Relaxed structures: In3PAs2

The amount of Ge in In3PAs2 was varied, by putting it in place of one In atom (next to 2 As and 2 P) in cells of 30 and 12 atoms. In each cell the atoms and the lattice relaxed.

In3PAs2 (Imm2), relaxed in AM05 (Quantum ESPRESSO):
{"group": "Imm2", "cell": {"a": 4.266, "b": 12.799, "c": 6.028}, "sites": [["As", "4d", 0, 0.3339, 0.7508], ["In", "2b", 0, 0.5, 0.0102], ["In", "4d", 0, 0.1624, 0.9948], ["P", "2a", 0, 0, 0.7486]]}

Ge substituting for In (next to 2 As and 2 P) in In3PAs2 (Imm2), 6.67% Ge, relaxed in r2SCAN (VASP):
30
Lattice="6.3877 6.4087 3.0077 6.3877 -6.4087 3.0077 8.5246 0 -6.0317" pbc="T T T"
As 10.632 -2.117 -4.541
As 10.632 2.117 -4.541
In 6.378 0 -2.953
In 10.662 0 -2.962
In 14.942 0 -2.971
P 17.139 0 -1.585
As 12.766 -4.269 -1.493
P 4.238 0 -1.517
P 8.525 0 -1.522
P 12.801 0 -1.521
As 12.766 4.269 -1.493
In 17.058 -2.088 -0.072
In 17.058 2.088 -0.072
In 4.254 -2.087 -0.028
In 8.537 -2.071 -0.025
In 12.787 -2.068 -0.015
In 4.254 2.087 -0.028
In 8.537 2.071 -0.025
In 12.787 2.068 -0.015
As 6.394 -2.129 1.504
As 14.936 -2.134 1.502
As 6.394 2.129 1.504
As 14.936 2.134 1.502
As 10.658 -2.059 1.572
As 10.658 2.059 1.572
In 6.348 -4.328 2.962
In 14.879 0 3.048
In 6.348 4.328 2.962
Ge 10.648 0 3.058
P 12.679 0 4.442

Ge substituting for In (next to 2 As and 2 P) in In3PAs2 (Imm2), 6.67% Ge, relaxed in PBEsol (GPAW):
30
Lattice="6.3541 6.3702 2.9901 6.3541 -6.3702 2.9901 8.4819 0 -6.0008" pbc="T T T"
As 10.573 -2.103 -4.522
As 10.573 2.103 -4.522
In 14.868 0 -2.958
In 6.341 0 -2.934
In 10.609 0 -2.947
P 17.055 0 -1.584
As 12.697 -4.241 -1.482
P 4.212 0 -1.508
P 8.483 0 -1.522
P 12.739 0 -1.519
As 12.697 4.241 -1.482
In 16.972 -2.075 -0.079
In 16.972 2.075 -0.079
In 4.23 -2.07 -0.024
In 8.494 -2.053 -0.027
In 12.726 -2.05 -0.015
In 12.726 2.05 -0.015
In 4.23 2.07 -0.024
In 8.494 2.053 -0.027
As 6.362 -2.118 1.494
As 14.865 -2.124 1.493
As 6.362 2.118 1.494
As 14.865 2.124 1.493
As 10.605 -2.05 1.56
As 10.605 2.05 1.56
In 6.307 -4.306 2.944
In 6.307 4.306 2.944
Ge 10.591 0 3.033
In 14.799 0 3.03
P 12.609 0 4.411

Ge substituting for In (next to 2 As and 2 P) in In3PAs2 (Imm2), 6.67% Ge, relaxed in LDA (CP2K):
30
Lattice="6.3177 6.3381 2.9729 6.3177 -6.3381 2.9729 8.4346 0 -5.9693" pbc="T T T"
As 10.511 -2.089 -4.501
As 10.511 2.089 -4.501
In 6.302 0 -2.92
In 10.553 0 -2.931
In 14.791 0 -2.947
P 16.974 0 -1.584
As 12.622 -4.216 -1.471
P 4.184 0 -1.5
P 8.434 0 -1.515
P 12.674 0 -1.511
As 12.622 4.216 -1.471
In 16.879 -2.067 -0.085
In 16.879 2.067 -0.085
In 4.205 -2.063 -0.024
In 8.448 -2.042 -0.028
In 12.655 -2.037 -0.011
In 8.448 2.042 -0.028
In 12.655 2.037 -0.011
In 4.205 2.063 -0.024
As 6.327 -2.108 1.483
As 14.786 -2.113 1.483
As 6.327 2.108 1.483
As 14.786 2.113 1.483
As 10.545 -2.028 1.559
As 10.545 2.028 1.559
In 6.264 -4.282 2.926
In 6.264 4.282 2.926
Ge 10.531 0 3.014
In 14.709 0 3.01
P 12.521 0 4.379

Ge substituting for In (next to 2 As and 2 P) in In3PAs2 (Imm2), 16.7% Ge, relaxed in r2SCAN (VASP):
12
Lattice="4.314 0 -5.971 4.2677 0 5.9378 -2.1339 -6.3715 -2.9689" pbc="T T T"
As 2.153 -2.126 -4.467
In 2.159 -4.337 -3.03
In 2.138 0 -2.92
Ge 6.453 0 -2.914
P 4.36 0 -1.609
As 4.287 -4.246 -1.498
As 0.03 -4.356 -1.427
In 4.293 -2.034 -0.061
In -0.007 -2.072 -0.014
As 2.164 -2.016 1.542
In 2.127 -4.299 2.955
P 4.205 0 4.377

Ge substituting for In (next to 2 As and 2 P) in In3PAs2 (Imm2), 16.7% Ge, relaxed in PBEsol (GPAW):
12
Lattice="4.2834 0 -5.9346 4.2454 0 5.9074 -2.1227 -6.348 -2.9537" pbc="T T T"
As 2.136 -2.121 -4.435
In 2.146 -4.326 -3.012
In 2.123 0 -2.903
Ge 6.411 0 -2.895
P 4.332 0 -1.6
As 4.259 -4.227 -1.481
As 0.028 -4.334 -1.42
In 4.269 -2.022 -0.058
In -0.008 -2.062 -0.016
As 2.15 -2.014 1.533
In 2.115 -4.286 2.938
P 4.183 0 4.358

Ge substituting for In (next to 2 As and 2 P) in In3PAs2 (Imm2), 16.7% Ge, relaxed in AM05 (Quantum ESPRESSO):
12
Lattice="4.2909 0 -5.9736 4.2492 0 5.9437 -2.1246 -6.371 -2.9718" pbc="T T T"
As 2.141 -2.129 -4.463
In 2.149 -4.342 -3.032
In 2.127 0 -2.925
Ge 6.422 0 -2.919
P 4.34 0 -1.605
As 4.265 -4.242 -1.491
As 0.028 -4.35 -1.428
In 4.274 -2.029 -0.06
In -0.008 -2.069 -0.017
As 2.153 -2.021 1.543
In 2.116 -4.302 2.954
P 4.185 0 4.385

Ge substituting for In (next to 2 As and 2 P) in In3PAs2 (Imm2), 16.7% Ge, relaxed in LDA (CP2K):
12
Lattice="4.2597 0 -5.8974 4.2183 0 5.8678 -2.1092 -6.3127 -2.9339" pbc="T T T"
In 4.247 -2.054 -5.914
As 2.125 -2.111 -4.401
In 2.137 -4.306 -2.991
In 6.356 -4.259 -2.98
In 2.112 0 -2.88
Ge 6.376 0 -2.885
P 4.323 0 -1.6
As 4.234 -4.202 -1.467
As 0.028 -4.32 -1.409
In 4.246 -2.006 -0.057
As 2.137 -1.993 1.525
P 4.142 0 4.322
